Triclinic VNIBr3 from first principles

VNIBr3 was built from VNICl3 (P-1) by replacing Cl by Br.

Method
Structure relaxed by rVV10 in our DFT code. Relaxed separately: the hybrid HSE06+D3(BJ) (our DFT code).

Computing times, on virtual CPUs of a shared AMD EPYC server
Method | k-points | One run
rVV10 (our DFT code) | 4×4×3 | 57 s on 1 CPU
r2SCAN+D3(BJ) (our DFT code) | 4×4×3 | 53 s on 1 CPU
mBEEF (VASP) | 4×4×3 | not given
r2SCANh (our DFT code) | 3×2×2 | 97 s on 1 CPU
HSE06+D3(BJ) (our DFT code) | 3×3×2 | 98 s on 1 CPU
One run is the wall time to compute the 12-atom cell from scratch, at fixed geometry with those k-points, plus any analysis of its bands, orbitals and charges, which differs between methods. Semilocal runs correct the energies, forces and stresses of HSE06+D3(BJ) (our DFT code) for a coarse k-mesh, and a single run's time leaves them out.

Spin-orbit coupling is left out of the properties listed below, though the crystal holds I. The formation energy's elemental references include the Br2 molecule and the I2 molecule. HSE06+D3(BJ) (our DFT code): In tests on layered crystals, this functional made a layer's own lattice about 1% too small, and put the layers about 3% too close. The HSE06+D3(BJ) k-mesh is coarse, which can put its gap about 0.05 eV off. The geometry comes from the rVV10 functional, which tends to make lattice constants too large, by up to about 3%.

Structure
{"space_group": "P-1 (No. 2)", "abc_angstrom": [6.416, 7.79, 8.121], "angles": [106.65, 95.95, 113.83], "sites": [["N", "2i", 0.8895, 0.1269, 0.24], ["Br", "2i", 0.0584, 0.2285, 0.6446], ["Br", "2i", 0.4361, 0.7145, 0.0892], ["Br", "2i", 0.5172, 0.1924, 0.4242], ["V", "2i", 0.2663, 0.0043, 0.6532], ["I", "2i", 0.115, 0.3475, 0.1713]]}

Stability
At 0 K, rVV10 finds no imaginary vibration at the zone centre, though HSE06+D3(BJ) finds almost no stiffness against one strain.

Properties
Band gap (eV): rVV10 gives 0.83, HSE06+D3(BJ) gives 2.10
Formation energy (eV/atom): rVV10 gives −0.710, HSE06+D3(BJ) gives −0.659
Volume per atom (Å³): rVV10 gives 28.70, HSE06+D3(BJ) gives 27.52
Bulk modulus (GPa): rVV10 gives 16

In rVV10 the gap is nearly direct; the valence edge is mainly I p and Br p; the conduction edge is mainly V d. Local-orbital LDA in the program SIESTA disagrees on the formation energy, giving −0.937 eV/atom.